Trigonal Bi2Sn3As6 from first principles

The starting structure is a calculated one, made by putting other elements into a structure from the Materials Project or the Crystallography Open Database and relaxing it with the learned potential PET-OMat.

Method
r2SCAN: meta-GGA DFT (VASP), gave the structure
HSE06: hybrid DFT (VASP), at the r2SCAN geometry
PBEsol: plane-wave DFT (VASP), relaxed for itself
MACE-MPA-0: machine-learned potential, relaxed for itself

Computing times, on virtual CPUs of a shared Intel Xeon server
Method | k-points | One run
r2SCAN (VASP) | 8×8×8 | 3.7 min on 6 CPUs
PBEsol (VASP) | 8×8×8 | 4.5 min on 2 CPUs
rSCAN (VASP) | 8×8×8 | 15 min on 1 CPU
MGGAC (VASP) | 8×8×8 | 5.2 min on 4 CPUs
HSE06 (VASP) | 8×8×8 | 3.4 h on 16 CPUs
MACE-MPA-0 | n/a | under 1 s on 1 CPU
One run is the wall time to compute the 11-atom cell from scratch, at fixed geometry with those k-points, plus any analysis of its bands, orbitals and charges, which differs between methods. HSE06 (VASP) takes its exact exchange from every second k-point along each axis.

HSE06 tends to make a metal's bands too wide and its moments too large, so a GGA is often nearer to measurement. The density of states is a broadened average over interpolated bands, and can be 20% or more from the value at the Fermi level itself.

Structure
The crystal is trigonal (R3m). Its primitive cell in extended XYZ format, in Å:
11
Lattice="4.1311 0 0 -2.0656 -3.5777 0 0 2.3851 -18.9468" pbc="T T T"
As 0 0 -10.268
As 0 -2.385 -1.945
As 0 -2.385 -6.528
As 2.066 1.193 -17.423
As 2.066 -1.193 -3.115
As 2.066 -1.193 -13.949
Sn 0 0 -0.016
Sn 0 0 -5.184
Sn 0 0 -15.788
Bi 2.066 1.193 -12.382
Bi 2.066 -1.193 -8.734

Properties
Formation energy (eV/atom): r2SCAN gives −0.001, PBEsol gives −0.038, MACE-MPA-0 gives −0.015
Volume per atom (Å³): r2SCAN gives 25.46, PBEsol gives 24.64, MACE-MPA-0 gives 25.91
Density of states within 0.4 eV of E_F (states/eV per atom): r2SCAN gives 0.25, HSE06 gives 0.19, PBEsol gives 0.28

It has no band gap in r2SCAN. It has none in HSE06 either.

Stability
At 0 K, MACE-MPA-0 finds a vibration that is very soft or unstable.